Relaxed structures: KYHf2O6

In KYHf2O6, every K atom was replaced by Li, Rb or Cs. Each began in the structure of KYHf2O6, and the atoms and the lattice relaxed within its symmetry.

KYHf2O6 (P4/mmm), unstable to distortion according to a learned potential, relaxed in PBE (VASP):
{"group": "P4/mmm", "cell": {"a": 4.077, "c": 8.228}, "sites": [["Hf", "2h", 0.5, 0.5, 0.2485], ["K", "1b", 0, 0, 0.5], ["O", "1c", 0.5, 0.5, 0], ["O", "1d", 0.5, 0.5, 0.5], ["O", "4i", 0, 0.5, 0.2099], ["Y", "1a", 0, 0, 0]]}

RbYHf2O6 (P4/mmm), held on the lattice of KYHf2O6, relaxed in PBE (VASP):
{"group": "P4/mmm", "cell": {"a": 4.077, "c": 8.228}, "sites": [["Hf", "2h", 0.5, 0.5, 0.2476], ["O", "1c", 0.5, 0.5, 0], ["O", "1d", 0.5, 0.5, 0.5], ["O", "4i", 0, 0.5, 0.2082], ["Rb", "1b", 0, 0, 0.5], ["Y", "1a", 0, 0, 0]]}
